Trigonal Sn6SSe4Te from first principles

Sn6SSe4Te was built from Ge6SSe4Te (P3m1; itself made from GeSe by substitution) by replacing Ge by Sn.

The geometry is from r2SCAN (VASP, 500 eV cutoff) under symmetry constraints. Values from PBEsol (VASP) and the machine-learned potential PET-OMat-S follow a separate relaxation.

Computing times, on virtual CPUs of a shared Intel Xeon server
Method | k-points | One run
r2SCAN (VASP) | 8×8×2 | not given
r2SCAN (GPAW) | 8×8×2 | 22 min on 8 CPUs
PBEsol (VASP) | 8×8×2 | not given
HSE06 (VASP) | 8×8×2 | not given
sX-LDA (VASP) | 5×5×1 | not given
PET-OMat-S | n/a | under 1 s on 1 CPU
One run is the wall time to compute the 12-atom cell from scratch, at fixed geometry with those k-points, plus any analysis of its bands, orbitals and charges, which differs between methods. HSE06 (VASP) takes its exact exchange from every second k-point along each axis.

Spin-orbit coupling is left out of the properties listed below, though the crystal holds Te. The formation energy's elemental references include the S8 molecule.

Property | Method and value
Band gap (eV) | r2SCAN gives 0.25, PBEsol gives 0.00
Formation energy (eV/atom) | r2SCAN gives −0.379, PBEsol gives −0.418, PET-OMat-S gives −0.408
Volume per atom (Å³) | r2SCAN gives 28.07, PBEsol gives 26.58, PET-OMat-S gives 28.29
Bulk modulus (GPa) | PET-OMat-S gives 32

The r2SCAN gap is so narrow that the bands may be crossed or inverted. MS-PBEl in the program VASP has no result, as its relaxation didn't settle in 14 steps.

At 0 K, PET-OMat-S finds no imaginary vibration in a supercell of 48 atoms.

data_Sn6SSe4Te
_symmetry_space_group_name_H-M 'P3m1'
_symmetry_Int_Tables_number 156
_cell_length_a 4.26
_cell_length_b 4.26
_cell_length_c 21.432
_cell_angle_alpha 90
_cell_angle_beta 90
_cell_angle_gamma 120
loop_
_atom_site_label
_atom_site_fract_x
_atom_site_fract_y
_atom_site_fract_z
S1 0 0 0.7453
Sn1 0 0 0.0014
Sn2 0.3333 0.6667 0.1669
Sn3 0.6667 0.3333 0.3322
Sn4 0 0 0.5174
Sn5 0.3333 0.6667 0.6821
Sn6 0.6667 0.3333 0.8354
Se1 0.6667 0.3333 0.0724
Se2 0 0 0.2379
Se3 0.6667 0.3333 0.5877
Se4 0.3333 0.6667 0.9064
Te1 0.3333 0.6667 0.4149